Relaxed structures from a DFT study of Cd on C's site in C (Fd-3m)

They can include metastable forms and reference structures, such as a clean host or a free molecule. Learned potentials proposed many of the starting structures, and made any amorphous part.

A periodic cell (C127Cd, charge -2), relaxed in r2SCAN:
128
Lattice="7.1195 -7.1195 0 7.1195 0 7.1195 0 -7.1195 7.1195" pbc="T T T"
C 4.867 -3.978 1.321
C 3.144 -2.254 1.322
C 6.468 -5.581 1.539
C 1.543 -0.654 1.543
C 3.994 -4.893 2.225
C 2.226 -3.124 2.226
C 7.598 -8.491 2.261
C 5.746 -6.642 2.26
C 6.68 -7.56 3.116
C 4.867 -5.796 3.141
C 8.453 -5.788 3.115
C 3.113 -4.008 3.11
C 6.686 -3.975 3.141
C 1.325 -2.253 3.141
C 4.898 -2.223 3.11
C 3.144 -0.436 3.141
C 7.575 -10.235 4.003
C 5.788 -8.451 4.002
C 9.345 -8.457 4.012
C 4.003 -6.667 4.001
C 7.564 -6.673 4.007
C 2.226 -4.892 3.993
C 5.781 -4.893 4.012
C 4.003 -3.115 4.003
C 6.676 -9.346 4.89
C 4.894 -7.564 4.89
C 8.455 -7.565 4.897
C 3.143 -5.796 4.865
C 6.674 -5.785 4.898
C 10.237 -5.785 4.89
C 1.325 -3.978 4.865
C 4.899 -4.007 4.895
C 8.457 -4.003 4.891
C 6.686 -2.253 4.864
C 3.112 -2.223 4.895
C 4.867 -0.433 4.865
C 7.597 -11.978 5.746
C 2.262 -6.64 5.744
C 5.788 -10.234 5.785
C 9.345 -10.225 5.78
C 4.006 -8.452 5.785
C 7.562 -8.454 5.782
C 11.113 -8.457 5.779
C 5.783 -6.677 5.783
C 9.344 -6.673 5.782
C 4.013 -4.892 5.779
C 7.566 -4.895 5.782
C 5.781 -3.124 5.78
C 1.543 -5.575 6.462
C 6.467 -0.651 6.466
C 6.679 -11.121 6.677
C 4.894 -9.347 6.672
C 8.455 -9.34 6.672
C 3.12 -7.562 6.675
C 6.676 -7.564 6.673
C 10.23 -7.565 6.671
C 4.899 -5.784 6.672
C 8.455 -5.785 6.672
C 12.011 -5.788 6.676
C 3.143 -3.977 6.682
C 6.674 -4.01 6.671
C 10.237 -4.003 6.672
C 4.867 -2.253 6.683
C 8.453 -2.229 6.676
C 9.383 -11.975 7.527
C 12.865 -8.493 7.529
Cd 7.573 -13.795 7.562
C 5.746 -11.977 7.595
C 4.004 -10.236 7.57
C 7.564 -10.231 7.563
C 11.123 -10.234 7.554
C 2.264 -8.493 7.598
C 5.784 -8.455 7.56
C 9.344 -8.455 7.564
C 4.008 -6.676 7.562
C 7.564 -6.675 7.563
C 11.12 -6.675 7.562
C 5.784 -4.895 7.564
C 9.343 -4.895 7.56
C 7.563 -3.119 7.561
C 8.452 -11.121 8.45
C 12.012 -7.561 8.448
C 3.121 -5.787 8.449
C 6.68 -2.228 8.448
C 6.675 -9.34 8.453
C 10.238 -9.346 8.452
C 4.9 -7.566 8.453
C 8.456 -7.565 8.452
C 6.676 -5.785 8.452
C 10.231 -5.784 8.453
C 4.894 -4.003 8.452
C 8.456 -4.009 8.452
C 11.125 -12.018 9.339
C 5.78 -10.225 9.344
C 9.341 -10.234 9.339
C 12.908 -10.235 9.339
C 4.013 -8.458 9.345
C 7.566 -8.454 9.342
C 11.124 -8.451 9.339
C 5.784 -6.673 9.342
C 9.343 -6.676 9.342
C 7.563 -4.895 9.342
C 9.384 -13.83 9.381
C 7.528 -11.974 9.384
C 10.235 -11.126 10.231
C 8.456 -9.346 10.233
C 12.018 -9.343 10.23
C 6.674 -7.566 10.228
C 10.237 -7.564 10.233
C 4.895 -5.785 10.234
C 8.456 -5.784 10.228
C 6.677 -4.003 10.234
C 11.123 -13.802 11.123
C 9.341 -12.018 11.122
C 12.907 -12.016 11.121
C 7.56 -10.234 11.123
C 11.125 -10.235 11.122
C 5.78 -8.457 11.113
C 9.341 -8.451 11.121
C 7.564 -6.675 11.118
C 12.017 -11.126 12.014
C 10.235 -9.344 12.013
C 8.452 -7.562 12.007
C 6.679 -5.789 12.008
C 12.866 -13.827 12.864
C 11.123 -12.018 12.905
C 9.341 -10.235 12.906
C 7.529 -8.495 12.861

A periodic cell (C127Cd, atomic moments summing to 1.5 μB), relaxed in r2SCAN:
128
Lattice="7.1195 -7.1195 0 7.1195 0 7.1195 0 -7.1195 7.1195" pbc="T T T"
C 4.869 -3.979 1.33
C 3.145 -2.256 1.332
C 6.459 -5.578 1.544
C 1.524 -0.669 1.562
C 3.996 -4.893 2.226
C 2.227 -3.126 2.228
C 7.591 -8.508 2.279
C 5.75 -6.662 2.261
C 6.68 -7.57 3.127
C 4.87 -5.789 3.14
C 8.456 -5.792 3.125
C 3.115 -4.006 3.11
C 6.675 -3.979 3.141
C 4.898 -2.225 3.11
C 3.145 -0.443 3.145
C 1.33 -2.261 3.151
C 7.568 -10.235 4.002
C 5.782 -8.456 4.008
C 9.348 -8.46 4.016
C 4.006 -6.673 4
C 7.564 -6.677 4.011
C 2.228 -4.89 3.99
C 5.781 -4.893 4.014
C 4.005 -3.115 4.003
C 6.677 -9.345 4.893
C 4.895 -7.564 4.895
C 8.457 -7.567 4.899
C 3.145 -5.788 4.86
C 6.675 -5.785 4.898
C 10.236 -5.787 4.894
C 1.33 -3.969 4.854
C 4.898 -4.005 4.895
C 8.456 -4.007 4.895
C 6.676 -2.251 4.864
C 3.115 -2.224 4.895
C 4.87 -0.441 4.865
C 7.59 -11.961 5.726
C 2.261 -6.643 5.737
C 5.784 -10.23 5.783
C 9.347 -10.224 5.777
C 4.002 -8.452 5.784
C 7.562 -8.454 5.785
C 11.116 -8.457 5.779
C 5.783 -6.675 5.785
C 9.343 -6.675 5.784
C 4.014 -4.891 5.777
C 7.564 -4.897 5.785
C 5.782 -3.124 5.78
C 1.524 -5.561 6.443
C 6.46 -0.651 6.461
C 6.681 -11.114 6.668
C 4.894 -9.343 6.673
C 8.457 -9.34 6.67
C 3.117 -7.56 6.676
C 6.675 -7.564 6.673
C 10.232 -7.566 6.672
C 4.897 -5.784 6.672
C 8.456 -5.786 6.673
C 12.007 -5.787 6.673
C 3.145 -3.975 6.674
C 6.675 -4.009 6.673
C 10.235 -4.006 6.674
C 4.87 -2.251 6.674
C 8.455 -2.233 6.68
C 9.379 -11.972 7.53
C 12.87 -8.49 7.549
Cd 7.606 -13.794 7.564
C 5.751 -11.979 7.575
C 4.006 -10.237 7.564
C 7.563 -10.228 7.56
C 11.126 -10.232 7.56
C 2.26 -8.497 7.595
C 5.784 -8.453 7.561
C 9.342 -8.453 7.562
C 4.005 -6.675 7.562
C 7.563 -6.675 7.562
C 11.119 -6.675 7.562
C 5.784 -4.897 7.563
C 9.342 -4.897 7.562
C 7.563 -3.122 7.564
C 8.454 -11.116 8.444
C 3.117 -5.79 8.448
C 6.675 -9.34 8.451
C 10.235 -9.344 8.45
C 4.897 -7.566 8.452
C 8.455 -7.564 8.451
C 12.007 -7.563 8.451
C 6.675 -5.786 8.451
C 10.232 -5.784 8.452
C 4.894 -4.007 8.452
C 8.457 -4.01 8.454
C 6.681 -2.235 8.456
C 11.121 -12.017 9.34
C 5.782 -10.226 9.344
C 9.342 -10.233 9.34
C 12.903 -10.239 9.341
C 4.014 -8.459 9.347
C 7.564 -8.453 9.339
C 11.121 -8.455 9.342
C 5.783 -6.675 9.339
C 9.343 -6.674 9.339
C 7.562 -4.896 9.339
C 9.381 -13.826 9.388
C 7.552 -11.98 9.378
C 10.233 -11.125 10.23
C 8.456 -9.343 10.23
C 12.016 -9.345 10.232
C 6.675 -7.564 10.227
C 10.235 -7.563 10.23
C 4.894 -5.786 10.23
C 8.457 -5.783 10.226
C 6.677 -4.005 10.231
C 11.126 -13.797 11.125
C 9.344 -12.016 11.125
C 12.902 -12.014 11.116
C 7.567 -10.235 11.122
C 11.122 -10.234 11.122
C 5.78 -8.457 11.11
C 9.344 -8.453 11.118
C 7.563 -6.672 11.113
C 12.016 -11.124 12.012
C 10.232 -9.344 12.014
C 8.456 -7.558 11.999
C 6.68 -5.78 11.997
C 12.87 -13.807 12.863
C 11.121 -12.014 12.901
C 9.342 -10.236 12.904
C 7.552 -8.488 12.866

A periodic cell (C127Cd, charge +2), relaxed in r2SCAN:
128
Lattice="7.1195 -7.1195 0 7.1195 0 7.1195 0 -7.1195 7.1195" pbc="T T T"
C 4.874 -3.976 1.352
C 3.144 -2.25 1.353
C 6.472 -5.59 1.55
C 1.526 -0.683 1.605
C 4.002 -4.89 2.231
C 2.229 -3.124 2.235
C 7.579 -8.51 2.295
C 5.764 -6.668 2.265
C 6.681 -7.567 3.145
C 4.872 -5.772 3.149
C 8.459 -5.789 3.142
C 3.119 -4.002 3.115
C 6.661 -3.975 3.149
C 4.898 -2.221 3.117
C 1.34 -2.263 3.165
C 3.151 -0.45 3.16
C 7.562 -10.23 4.008
C 5.782 -8.453 4.018
C 9.351 -8.457 4.027
C 4.012 -6.676 4.003
C 7.566 -6.674 4.024
C 2.231 -4.884 3.99
C 5.786 -4.89 4.021
C 4.01 -3.112 4.008
C 6.677 -9.34 4.903
C 4.896 -7.561 4.903
C 8.459 -7.563 4.91
C 3.151 -5.771 4.857
C 6.678 -5.782 4.909
C 10.238 -5.781 4.905
C 1.34 -3.959 4.852
C 4.898 -4.001 4.899
C 8.459 -4.003 4.904
C 3.12 -2.22 4.901
C 6.661 -2.248 4.867
C 4.87 -0.45 4.867
C 7.579 -11.95 5.722
C 2.264 -6.646 5.732
C 5.783 -10.227 5.788
C 9.349 -10.216 5.781
C 11.121 -8.451 5.786
C 4.002 -8.449 5.79
C 7.565 -8.449 5.793
C 5.785 -6.672 5.793
C 9.347 -6.67 5.793
C 4.018 -4.888 5.781
C 7.567 -4.893 5.793
C 5.787 -3.12 5.787
C 1.527 -5.536 6.414
C 6.47 -0.633 6.464
C 6.684 -11.106 6.673
C 4.896 -9.338 6.679
C 8.459 -9.334 6.677
C 3.119 -7.551 6.683
C 6.677 -7.56 6.681
C 10.234 -7.561 6.679
C 4.899 -5.78 6.679
C 8.457 -5.782 6.681
C 12.007 -5.786 6.68
C 3.144 -3.971 6.663
C 6.678 -4.006 6.681
C 10.237 -4.003 6.681
C 4.873 -2.247 6.665
C 8.455 -2.234 6.686
Cd 7.657 -13.793 7.566
C 5.773 -11.992 7.57
C 9.372 -11.972 7.551
C 4.011 -10.234 7.563
C 7.566 -10.222 7.565
C 11.13 -10.226 7.574
C 2.253 -8.488 7.587
C 12.892 -8.468 7.565
C 5.785 -8.448 7.568
C 9.347 -8.449 7.568
C 4.008 -6.67 7.568
C 7.566 -6.67 7.569
C 11.123 -6.67 7.568
C 5.785 -4.892 7.569
C 9.346 -4.893 7.568
C 7.565 -3.119 7.571
C 8.455 -11.108 8.451
C 6.678 -9.335 8.456
C 10.237 -9.338 8.457
C 4.898 -7.561 8.458
C 8.457 -7.56 8.455
C 12.007 -7.556 8.455
C 3.118 -5.79 8.454
C 6.676 -5.781 8.456
C 10.234 -5.78 8.457
C 4.896 -4.004 8.458
C 8.458 -4.007 8.46
C 6.684 -2.235 8.464
C 11.121 -12.012 9.346
C 5.787 -10.221 9.349
C 9.348 -10.229 9.347
C 12.902 -10.233 9.348
C 11.126 -8.452 9.348
C 7.567 -8.448 9.344
C 5.785 -6.669 9.344
C 9.346 -6.671 9.343
C 7.564 -4.892 9.344
C 9.383 -13.814 9.404
C 7.572 -11.989 9.379
C 4.017 -8.454 9.355
C 10.235 -11.122 10.238
C 8.459 -9.338 10.232
C 12.017 -9.341 10.239
C 6.677 -7.559 10.227
C 10.238 -7.56 10.232
C 4.896 -5.78 10.233
C 8.459 -5.778 10.226
C 6.677 -4.001 10.234
C 11.131 -13.784 11.133
C 9.348 -12.01 11.135
C 12.901 -12.007 11.119
C 7.582 -10.231 11.127
C 11.124 -10.23 11.128
C 5.786 -8.451 11.114
C 9.348 -8.451 11.121
C 7.566 -6.667 11.112
C 12.017 -11.119 12.017
C 10.235 -9.339 12.018
C 8.458 -7.552 11.994
C 6.68 -5.775 11.991
C 12.882 -13.793 12.871
C 11.126 -12.009 12.908
C 9.348 -10.232 12.909
C 7.571 -8.472 12.876

A periodic cell (C127Cd, charge +2, atomic moments summing to 1.5 μB), relaxed in r2SCAN:
128
Lattice="7.1195 -7.1195 0 7.1195 0 7.1195 0 -7.1195 7.1195" pbc="T T T"
C 4.86 -3.975 1.342
C 3.148 -2.256 1.341
C 6.446 -5.578 1.541
C 1.56 -0.672 1.562
C 3.991 -4.891 2.227
C 2.227 -3.126 2.227
C 7.58 -8.495 2.264
C 5.747 -6.667 2.258
C 6.68 -7.563 3.126
C 4.86 -5.777 3.143
C 8.456 -5.793 3.126
C 3.111 -4.005 3.113
C 6.654 -3.98 3.138
C 1.337 -2.257 3.145
C 4.895 -2.224 3.112
C 3.148 -0.453 3.145
C 7.563 -10.235 4.003
C 5.784 -8.456 4.005
C 9.346 -8.458 4.013
C 4.005 -6.681 4
C 7.564 -6.676 4.011
C 2.227 -4.891 3.992
C 5.779 -4.895 4.013
C 4.005 -3.115 4.003
C 6.676 -9.343 4.894
C 4.898 -7.565 4.893
C 8.455 -7.566 4.898
C 3.149 -5.777 4.86
C 6.675 -5.785 4.898
C 10.231 -5.785 4.894
C 1.337 -3.973 4.86
C 4.895 -4.006 4.893
C 8.455 -4.007 4.895
C 6.654 -2.251 4.867
C 3.111 -2.225 4.892
C 4.86 -0.453 4.862
C 7.58 -11.974 5.741
C 2.271 -6.662 5.741
C 5.784 -10.233 5.781
C 9.346 -10.224 5.778
C 4.01 -8.456 5.781
C 7.563 -8.454 5.784
C 11.111 -8.458 5.778
C 5.786 -6.676 5.784
C 9.341 -6.674 5.784
C 4.018 -4.891 5.778
C 7.564 -4.896 5.784
C 5.779 -3.125 5.782
C 1.56 -5.558 6.443
C 6.446 -0.652 6.463
C 6.68 -11.112 6.673
C 4.899 -9.344 6.672
C 8.455 -9.339 6.671
C 3.133 -7.562 6.674
C 6.676 -7.564 6.673
C 10.226 -7.565 6.672
C 4.902 -5.784 6.672
C 8.453 -5.785 6.673
C 11.994 -5.787 6.674
C 3.148 -3.974 6.663
C 6.675 -4.01 6.673
C 10.231 -4.006 6.672
C 4.86 -2.256 6.663
C 8.455 -2.237 6.68
Cd 7.593 -13.794 7.562
C 5.748 -11.982 7.568
C 9.389 -11.975 7.551
C 4.005 -10.237 7.556
C 7.564 -10.227 7.561
C 11.125 -10.232 7.569
C 2.27 -8.495 7.573
C 5.786 -8.454 7.561
C 9.341 -8.454 7.563
C 12.867 -8.488 7.556
C 4.015 -6.675 7.562
C 7.564 -6.675 7.562
C 11.113 -6.675 7.562
C 5.786 -4.896 7.563
C 9.341 -4.896 7.562
C 7.564 -3.122 7.563
C 8.455 -11.113 8.445
C 6.675 -9.34 8.452
C 10.231 -9.343 8.452
C 4.902 -7.565 8.453
C 8.453 -7.564 8.451
C 11.994 -7.563 8.45
C 3.133 -5.787 8.45
C 6.676 -5.785 8.451
C 10.226 -5.784 8.453
C 4.899 -4.006 8.452
C 8.455 -4.01 8.453
C 6.68 -2.237 8.451
C 11.129 -12.013 9.344
C 5.779 -10.224 9.342
C 9.344 -10.233 9.343
C 12.903 -10.236 9.344
C 4.018 -8.458 9.346
C 7.564 -8.454 9.34
C 11.118 -8.457 9.344
C 5.786 -6.674 9.341
C 9.341 -6.676 9.341
C 7.563 -4.896 9.341
C 9.39 -13.807 9.384
C 7.567 -11.994 9.363
C 10.234 -11.126 10.231
C 8.455 -9.343 10.23
C 12.015 -9.345 10.233
C 6.675 -7.565 10.226
C 10.232 -7.565 10.231
C 4.898 -5.785 10.231
C 8.455 -5.784 10.226
C 6.676 -4.006 10.231
C 11.125 -13.789 11.124
C 9.344 -12.014 11.124
C 12.903 -12.013 11.12
C 7.575 -10.234 11.122
C 11.123 -10.235 11.122
C 5.779 -8.454 11.111
C 9.344 -8.455 11.12
C 7.564 -6.674 11.113
C 12.015 -11.124 12.011
C 10.235 -9.343 12.013
C 8.456 -7.557 11.999
C 6.68 -5.786 11.998
C 12.866 -13.802 12.867
C 11.118 -12.012 12.899
C 9.344 -10.236 12.901
C 7.567 -8.475 12.881

A periodic cell (C127Cd, charge +4), relaxed in r2SCAN:
128
Lattice="7.1195 -7.1195 0 7.1195 0 7.1195 0 -7.1195 7.1195" pbc="T T T"
C 4.864 -3.967 1.362
C 3.153 -2.257 1.367
C 6.452 -5.547 1.574
C 1.574 -0.669 1.57
C 3.995 -4.888 2.234
C 2.23 -3.122 2.235
C 7.577 -8.48 2.26
C 5.756 -6.665 2.264
C 6.684 -7.557 3.139
C 8.455 -5.784 3.141
C 3.115 -4.003 3.119
C 4.898 -2.221 3.119
C 4.862 -5.762 3.156
C 6.652 -3.966 3.154
C 1.353 -2.257 3.155
C 3.149 -0.467 3.15
C 7.561 -10.231 4.009
C 5.787 -8.453 4.013
C 9.349 -8.454 4.019
C 4.005 -6.683 4.012
C 7.567 -6.67 4.021
C 2.228 -4.888 3.998
C 5.784 -4.888 4.023
C 4.007 -3.112 4.008
C 6.679 -9.338 4.902
C 4.901 -7.56 4.903
C 8.458 -7.56 4.908
C 3.149 -5.755 4.867
C 6.679 -5.78 4.908
C 10.235 -5.781 4.901
C 1.352 -3.966 4.863
C 4.897 -4.001 4.898
C 8.459 -4.004 4.903
C 6.652 -2.256 4.861
C 3.116 -2.221 4.898
C 4.861 -0.46 4.859
C 7.575 -11.983 5.757
C 5.787 -10.228 5.786
C 9.349 -10.22 5.783
C 4.013 -8.453 5.787
C 11.115 -8.454 5.783
C 7.567 -8.449 5.79
C 2.256 -6.674 5.762
C 5.791 -6.672 5.791
C 9.347 -6.67 5.791
C 4.021 -4.888 5.786
C 7.569 -4.892 5.792
C 5.784 -3.125 5.785
C 1.569 -5.556 6.448
C 6.453 -0.674 6.44
C 6.684 -11.103 6.681
C 4.902 -9.338 6.679
C 8.458 -9.332 6.679
C 3.138 -7.556 6.683
C 6.68 -7.559 6.68
C 10.23 -7.56 6.678
C 4.907 -5.78 6.679
C 8.457 -5.782 6.68
C 12 -5.786 6.681
C 3.151 -3.966 6.652
C 6.679 -4.008 6.679
C 10.236 -4.005 6.678
C 4.863 -2.256 6.656
C 8.455 -2.241 6.682
Cd 7.554 -13.794 7.573
C 5.759 -11.98 7.571
C 9.375 -11.987 7.57
C 4.006 -10.229 7.556
C 7.568 -10.22 7.567
C 11.125 -10.232 7.581
C 2.256 -8.474 7.567
C 12.879 -8.482 7.564
C 5.791 -8.449 7.567
C 9.347 -8.449 7.568
C 4.022 -6.671 7.567
C 7.569 -6.67 7.569
C 11.118 -6.67 7.568
C 5.791 -4.891 7.569
C 9.346 -4.892 7.569
C 7.569 -3.121 7.569
C 8.454 -11.099 8.454
C 6.679 -9.332 8.457
C 10.236 -9.336 8.459
C 4.907 -7.561 8.458
C 8.457 -7.559 8.456
C 12 -7.555 8.454
C 3.139 -5.785 8.453
C 6.68 -5.782 8.456
C 10.23 -5.781 8.458
C 4.903 -4.003 8.458
C 8.458 -4.01 8.458
C 6.684 -2.239 8.454
C 11.132 -12.007 9.35
C 9.351 -10.227 9.35
C 7.569 -8.449 9.345
C 5.791 -6.669 9.345
C 9.346 -6.672 9.346
C 7.567 -4.892 9.346
C 9.375 -13.785 9.373
C 7.571 -11.978 9.38
C 5.784 -10.216 9.351
C 12.907 -10.232 9.351
C 4.022 -8.453 9.351
C 11.126 -8.452 9.35
C 10.238 -11.121 10.237
C 8.459 -9.337 10.234
C 12.019 -9.339 10.239
C 6.679 -7.56 10.228
C 10.235 -7.56 10.235
C 4.901 -5.781 10.233
C 8.458 -5.781 10.228
C 6.679 -4.003 10.235
C 11.124 -13.777 11.124
C 9.351 -12.007 11.133
C 12.906 -12.007 11.124
C 7.586 -10.231 11.127
C 11.128 -10.23 11.127
C 5.784 -8.453 11.113
C 9.351 -8.453 11.123
C 7.568 -6.671 11.115
C 12.018 -11.12 12.017
C 10.238 -9.34 12.018
C 8.455 -7.557 11.996
C 6.683 -5.784 11.997
C 12.876 -13.796 12.871
C 11.126 -12.008 12.906
C 9.351 -10.233 12.906
C 7.57 -8.483 12.873

A periodic cell (C127Cd, charge -1, atomic moments summing to 0.8 μB), relaxed in r2SCAN:
128
Lattice="7.1195 -7.1195 0 7.1195 0 7.1195 0 -7.1195 7.1195" pbc="T T T"
C 4.863 -3.977 1.325
C 3.148 -2.255 1.326
C 6.442 -5.593 1.53
C 1.545 -0.656 1.55
C 3.99 -4.892 2.225
C 2.228 -3.123 2.227
C 7.599 -8.495 2.267
C 5.736 -6.654 2.262
C 6.679 -7.565 3.118
C 4.863 -5.793 3.141
C 8.456 -5.793 3.116
C 3.112 -4.006 3.111
C 6.674 -3.983 3.133
C 1.327 -2.255 3.144
C 4.898 -2.223 3.11
C 3.149 -0.436 3.145
C 7.571 -10.233 4.002
C 5.784 -8.453 4.003
C 9.347 -8.458 4.013
C 4.005 -6.67 3.999
C 7.563 -6.675 4.005
C 2.227 -4.891 3.992
C 5.778 -4.893 4.011
C 4.003 -3.113 4.002
C 6.676 -9.345 4.891
C 4.896 -7.564 4.891
C 8.455 -7.565 4.895
C 3.149 -5.792 4.859
C 6.674 -5.784 4.895
C 10.232 -5.783 4.89
C 1.326 -3.973 4.859
C 4.897 -4.005 4.893
C 8.454 -4.003 4.892
C 3.112 -2.222 4.895
C 6.676 -2.244 4.87
C 4.864 -0.434 4.864
C 7.599 -11.972 5.737
C 2.272 -6.636 5.736
C 5.784 -10.232 5.782
C 9.345 -10.224 5.778
C 4.005 -8.45 5.784
C 7.562 -8.454 5.782
C 11.111 -8.455 5.779
C 5.784 -6.674 5.783
C 9.34 -6.673 5.782
C 4.014 -4.89 5.778
C 7.562 -4.894 5.782
C 5.778 -3.12 5.781
C 1.545 -5.573 6.452
C 6.446 -0.634 6.475
C 6.679 -11.121 6.669
C 4.895 -9.344 6.671
C 8.454 -9.34 6.671
C 3.124 -7.559 6.674
C 6.675 -7.564 6.671
C 10.228 -7.563 6.671
C 4.899 -5.782 6.671
C 8.453 -5.783 6.671
C 12 -5.784 6.67
C 3.147 -3.972 6.678
C 6.674 -4.005 6.671
C 10.231 -4.001 6.672
C 4.864 -2.25 6.68
C 8.454 -2.224 6.683
C 9.39 -11.972 7.524
C 12.858 -8.488 7.543
Cd 7.59 -13.796 7.56
C 5.737 -11.977 7.581
C 4.005 -10.236 7.564
C 7.562 -10.234 7.559
C 11.124 -10.229 7.559
C 2.272 -8.495 7.598
C 5.784 -8.454 7.561
C 9.34 -8.454 7.562
C 4.009 -6.673 7.563
C 7.562 -6.674 7.561
C 11.114 -6.673 7.561
C 5.785 -4.894 7.562
C 9.339 -4.893 7.561
C 7.562 -3.116 7.563
C 8.454 -11.123 8.441
C 6.675 -9.342 8.45
C 3.121 -5.787 8.45
C 10.232 -9.345 8.452
C 4.9 -7.565 8.452
C 8.453 -7.564 8.451
C 11.999 -7.563 8.452
C 6.675 -5.784 8.451
C 10.227 -5.783 8.452
C 4.895 -4.002 8.451
C 8.455 -4.006 8.454
C 6.681 -2.226 8.452
C 11.125 -12.016 9.338
C 5.779 -10.225 9.341
C 9.339 -10.236 9.339
C 12.905 -10.234 9.339
C 4.016 -8.457 9.346
C 7.563 -8.454 9.34
C 11.117 -8.454 9.342
C 5.784 -6.673 9.341
C 9.34 -6.675 9.341
C 7.562 -4.894 9.34
C 9.39 -13.832 9.387
C 7.543 -11.992 9.366
C 10.233 -11.126 10.23
C 8.454 -9.344 10.231
C 12.015 -9.343 10.23
C 6.675 -7.564 10.228
C 10.232 -7.564 10.233
C 4.895 -5.783 10.232
C 8.454 -5.782 10.227
C 6.677 -4.002 10.232
C 11.124 -13.797 11.125
C 9.338 -12.015 11.121
C 12.904 -12.014 11.118
C 7.561 -10.234 11.12
C 11.122 -10.234 11.121
C 5.778 -8.453 11.113
C 9.339 -8.452 11.122
C 7.563 -6.672 11.117
C 12.014 -11.125 12.012
C 10.233 -9.342 12.013
C 8.456 -7.553 12.007
C 6.679 -5.782 12.004
C 12.858 -13.813 12.862
C 11.115 -12.012 12.901
C 9.338 -10.23 12.904
C 7.544 -8.475 12.875

A periodic cell (C127Cd, charge +1, atomic moments summing to 0.8 μB), relaxed in r2SCAN:
128
Lattice="7.1195 -7.1195 0 7.1195 0 7.1195 0 -7.1195 7.1195" pbc="T T T"
C 4.873 -3.978 1.338
C 3.142 -2.257 1.34
C 6.478 -5.573 1.546
C 1.519 -0.687 1.578
C 4 -4.894 2.224
C 2.227 -3.13 2.229
C 7.578 -8.515 2.285
C 5.761 -6.665 2.258
C 6.679 -7.57 3.132
C 4.873 -5.781 3.141
C 8.453 -5.789 3.131
C 3.118 -4.007 3.11
C 6.672 -3.973 3.145
C 4.897 -2.224 3.111
C 3.143 -0.451 3.147
C 1.335 -2.266 3.154
C 7.561 -10.235 4.003
C 5.78 -8.456 4.01
C 9.347 -8.461 4.018
C 4.006 -6.676 4
C 7.563 -6.677 4.014
C 2.227 -4.889 3.987
C 5.782 -4.892 4.014
C 4.006 -3.115 4.003
C 6.674 -9.343 4.895
C 4.892 -7.564 4.897
C 8.457 -7.566 4.901
C 3.143 -5.779 4.858
C 6.674 -5.786 4.9
C 10.237 -5.786 4.896
C 1.336 -3.964 4.851
C 4.897 -4.006 4.894
C 8.457 -4.008 4.896
C 6.672 -2.257 4.86
C 3.118 -2.223 4.895
C 4.873 -0.449 4.864
C 7.577 -11.954 5.72
C 2.251 -6.652 5.736
C 5.78 -10.229 5.781
C 9.346 -10.22 5.776
C 3.997 -8.452 5.785
C 7.561 -8.452 5.785
C 11.12 -8.456 5.78
C 5.781 -6.675 5.786
C 9.344 -6.675 5.786
C 4.011 -4.891 5.777
C 7.564 -4.898 5.786
C 5.783 -3.127 5.779
C 1.52 -5.542 6.424
C 6.478 -0.656 6.457
C 6.679 -11.107 6.667
C 4.892 -9.341 6.673
C 8.456 -9.337 6.671
C 3.111 -7.558 6.679
C 6.674 -7.564 6.674
C 10.235 -7.565 6.672
C 4.894 -5.785 6.672
C 8.456 -5.786 6.674
C 12.013 -5.789 6.676
C 3.142 -3.973 6.664
C 6.674 -4.012 6.673
C 10.237 -4.008 6.674
C 4.873 -2.252 6.667
C 8.453 -2.241 6.676
C 9.368 -11.973 7.541
Cd 7.617 -13.793 7.562
C 5.762 -11.981 7.57
C 4.006 -10.237 7.56
C 7.563 -10.224 7.56
C 11.125 -10.232 7.564
C 2.25 -8.497 7.584
C 5.781 -8.452 7.562
C 9.344 -8.452 7.562
C 12.882 -8.487 7.555
C 4.002 -6.675 7.562
C 7.563 -6.675 7.562
C 11.123 -6.675 7.562
C 5.781 -4.898 7.562
C 9.344 -4.898 7.562
C 7.563 -3.126 7.564
C 8.452 -11.109 8.449
C 12.013 -7.56 8.448
C 3.111 -5.793 8.447
C 6.674 -9.338 8.451
C 10.237 -9.341 8.451
C 4.894 -7.565 8.453
C 8.456 -7.563 8.45
C 6.673 -5.786 8.45
C 10.235 -5.785 8.452
C 4.892 -4.009 8.451
C 8.457 -4.013 8.454
C 6.68 -2.243 8.458
C 11.117 -12.017 9.339
C 5.783 -10.223 9.346
C 9.345 -10.23 9.341
C 12.899 -10.24 9.343
C 4.011 -8.459 9.347
C 7.564 -8.452 9.339
C 11.126 -8.454 9.341
C 5.781 -6.674 9.338
C 9.344 -6.675 9.338
C 7.561 -4.897 9.339
C 9.371 -13.818 9.388
C 7.556 -11.972 9.386
C 10.232 -11.125 10.231
C 8.457 -9.342 10.228
C 12.015 -9.345 10.233
C 6.674 -7.564 10.224
C 10.237 -7.563 10.228
C 4.892 -5.786 10.228
C 8.457 -5.783 10.223
C 6.674 -4.006 10.23
C 11.126 -13.793 11.125
C 9.345 -12.016 11.128
C 12.899 -12.013 11.115
C 7.572 -10.234 11.122
C 11.121 -10.235 11.122
C 5.782 -8.458 11.11
C 9.345 -8.454 11.116
C 7.563 -6.673 11.11
C 12.015 -11.124 12.011
C 10.233 -9.344 12.012
C 8.453 -7.561 11.993
C 6.679 -5.78 11.992
C 12.88 -13.803 12.866
C 11.125 -12.015 12.903
C 9.345 -10.239 12.903
C 7.557 -8.497 12.858
